Trigonal Sr2La2ZnW2O12 from first principles

Sr2La2ZnW2O12 was derived from Sr2La2CoW2O12 (R-3m) by replacing Co by Zn.

The geometry is from r2SCAN (VASP, 520 eV cutoff) under symmetry constraints. Single-point runs followed with the hybrid HSE06 (VASP). Values from PBEsol (VASP) follow a separate relaxation.

Computing times, on virtual CPUs of a shared Intel Xeon server
Method | k-points | One run
r2SCAN (VASP) | 7×7×7 | not given
r2SCAN (GPAW) | 7×7×7 | 91 min on 8 CPUs
PBEsol (VASP) | 7×7×7 | not given
HSE06 (VASP) | 4×4×4 | not given
One run is the wall time to compute the 19-atom cell from scratch, at fixed geometry with those k-points, plus any analysis of its bands, orbitals and charges, which differs between methods.

A machine-learned potential finds that this structure, once disturbed, distorts and gains at least 56 meV per atom. Spin-orbit coupling is left out of the properties listed below, though the crystal holds W.

The crystal is trigonal (R-3m). Its primitive cell in fractional coordinates:
a, b, c = 5.596, 5.596, 9.501 Å; α, β, γ = 107.13°, 107.13°, 60°
O 0.782 0.3144 0.8783
O 0.218 0.6856 0.1217
O 0.782 0.782 0.8783
O 0.218 0.218 0.1217
O 0.3144 0.782 0.8783
O 0.6856 0.218 0.1217
O 0.3764 0.8829 0.6356
O 0.6236 0.1171 0.3644
O 0.3764 0.3764 0.6356
O 0.6236 0.6236 0.3644
O 0.8829 0.3764 0.6356
O 0.1171 0.6236 0.3644
Zn 0 0 0
Sr 0.135 0.135 0.4051
Sr 0.865 0.865 0.5949
La 0.2925 0.2925 0.8775
La 0.7075 0.7075 0.1225
W 0.4224 0.4224 0.2673
W 0.5776 0.5776 0.7327

At 0 K, the machine-learned potential PET-OMat-S finds it unstable, with imaginary vibration at the zone centre (down to 195i cm⁻¹).

Property | Method and value
Band gap (eV) | r2SCAN gives 3.25, HSE06 gives 4.38, PBEsol gives 2.80
Formation energy (eV/atom) | r2SCAN gives −2.969, PBEsol gives −2.779
Volume per atom (Å³) | r2SCAN gives 12.75, PBEsol gives 12.53
Harmonic-mean electron mass (m_e) | r2SCAN gives 1.846, PBEsol gives 1.659

In r2SCAN the valence edge is mainly O p and Zn d; the conduction edge is mainly W d.